Crystal record: Ni20Sn3C6 (Fm-3m)

The starting structure is that of Ni20B6Sn3 (Fm-3m), with B replaced by C.

VASP relaxed the atoms and the lattice in PBE, with PBE PAW potentials (C, Ni_pv, Sn_d), a 520 eV cutoff, Gaussian smearing of 0.1 eV and 4×4×4 k-points along the computed cell's own vectors. The spins are collinear and spin–orbit coupling is left out, so no moment has an orbital part. An atom's moment is the part within a sphere round it, so the atoms' moments needn't add up to the cell's.

Computing times, on virtual CPUs of a shared Intel Xeon server
Method | k-points | Work | Runs | Total CPU time
PBE (VASP) | 4×4×4 | 1 cell of 29 atoms, relaxed | 2 | 68 min
A total includes any relaxation, mostly from another method's geometry, and further runs for band edges, spin states, other properties or references, whose cells and meshes can differ.

The PBE formation energy is against the pure elements, each relaxed by the same method, and has no fitted corrections. In a test on known compounds, such values lay typically 0.05 eV per atom from measured enthalpies, and over 0.18 in one case of ten.

The crystal is cubic (Fm-3m). Its 29-atom cell in extended XYZ format, in Å:
29
Lattice="0 5.29 5.29 5.29 0 5.29 5.29 5.29 0" pbc="T T T"
C 5.29 5.29 7.687
C 5.29 7.687 5.29
C 5.29 2.893 5.29
C 2.893 5.29 5.29
C 7.687 5.29 5.29
C 5.29 5.29 2.893
Ni 3.486 3.486 0
Ni 6.486 4.094 6.486
Ni 1.804 3.486 5.29
Ni 5.29 3.486 1.804
Ni 0 3.486 3.486
Ni 1.804 1.804 0
Ni 1.804 5.29 3.486
Ni 1.804 0 1.804
Ni 5.29 1.804 3.486
Ni 0 1.804 1.804
Ni 3.486 0 3.486
Ni 3.486 5.29 1.804
Ni 4.094 4.094 4.094
Ni 3.486 1.804 5.29
Ni 4.094 6.486 4.094
Ni 6.486 6.486 4.094
Ni 4.094 6.486 6.486
Ni 6.486 6.486 6.486
Ni 6.486 4.094 4.094
Ni 4.094 4.094 6.486
Sn 2.645 2.645 2.645
Sn 7.935 7.935 7.935
Sn 0 0 0

Spin moments in μB, in the same order of atoms:
PBE: 0.00 0.00 0.00 0.00 0.00 0.00 0.00 0.00 0.00 0.00 0.00 0.00 0.00 0.00 0.00 0.00 0.00 0.00 0.00 0.00 0.00 0.00 0.00 0.00 0.00 0.00 0.00 0.00 0.00

Property | Method and value
Net spin moment of the 29-atom cell | PBE gives 0.00 μB
Formation energy | PBE gives 0.110 eV/atom
Volume | PBE gives 10.21 Å³ per atom

In PBE the state given has no atom with a moment of 0.1 μB or more, and no gap or one of under 0.1 eV. Its spins started with sizes of 1.5 μB on Ni. The crystal was relaxed from a start with parallel spins. No antiparallel start was tried, and one might keep its moments. The relaxation kept the symmetry of the atoms and their starting spins. Any distortions of under 0.02 Å were then averaged out.

As the formation energy is positive, the crystal is unstable against its elements in this method.